Magnetic moments of Eu3TiO5 (I4/mcm)

The starting structure is that of Ba3TiO5 (I4/mcm), with Ba replaced by Eu.

Method
VASP relaxed the atoms and the lattice in PBE+U, with PBE PAW potentials (O, Ti_pv, Eu), a 520 eV cutoff, Gaussian smearing of 0.05 eV, U = 6 eV on Eu f and 5×5×5 k-points along the computed cell's own vectors. The spins are collinear and spin–orbit coupling is left out, so no moment has an orbital part. An atom's moment is the part within a sphere round it, so the atoms' moments needn't add up to the cell's. In a test, a search of spin orders like the one below ended with antiparallel spins for three in four known antiferromagnets, and with parallel ones for seven in eight ferromagnets.

Computing times, on virtual CPUs of a shared server
Method | k-points | Work | Runs | Total CPU time
PBE+U (VASP) | 5×5×5 | 1 cell of 18 atoms, relaxed | 5 | 19 h
A total includes any relaxation, mostly from another method's geometry, and further runs for band edges, spin states, other properties or references, whose cells and meshes can differ.

The PBE+U formation energy is against the pure elements, each relaxed by the same method. It includes the fitted corrections of Wang et al. (2021) that the Materials Project uses: −0.687 eV for each O. In a test on known compounds, such values lay typically 0.05 eV per atom from measured enthalpies, and over 0.18 in one case of ten. It doesn't show whether the crystal is stable against other compounds.

Results
Net spin moment of the 18-atom cell: PBE+U gives 42.00 μB
Formation energy: PBE+U gives −3.293 eV/atom
Volume: PBE+U gives 15.40 Å³ per atom

In PBE+U the state given has parallel spins, and a gap at the computed k-points. Its spins started with sizes of 0.6 μB on Ti and 7 μB on Eu. The crystal was first relaxed from a start with parallel spins, and two other patterns of signs were then tried at that geometry. The first state is the one given. The nearest other had antiparallel spins that cancel, and lay 5 meV per atom of Eu above it. So small a difference leaves the true order open. The relaxation kept the symmetry of the atoms and their starting spins. Any distortions of under 0.02 Å were then averaged out.

Structure
The crystal is tetragonal (I4/mcm). Its 18-atom cell in extended XYZ format, in Å:
18
Lattice="-3.465 3.465 5.7727 3.465 -3.465 5.7727 3.465 3.465 -5.7727" pbc="T T T"
O 1.016 4.481 1.762
O 2.449 -1.016 4.011
O -1.016 2.449 1.762
O 2.449 1.016 1.762
O -1.016 4.481 4.011
O 4.481 1.016 4.011
O 1.016 2.449 4.011
O 4.481 -1.016 1.762
O 0 0 0
O 0 0 5.773
Ti 0 3.465 2.886
Ti 3.465 0 2.886
Eu 0 0 2.886
Eu 0 0 8.659
Eu 4.713 1.248 0
Eu -1.248 2.217 5.773
Eu 2.217 1.248 5.773
Eu 1.248 2.217 0

Spin moments in μB, in the same order of atoms:
PBE+U: −0.03 −0.03 −0.03 −0.03 −0.03 −0.03 −0.03 −0.03 −0.07 −0.07 0.04 0.04 6.74 6.74 6.72 6.72 6.72 6.72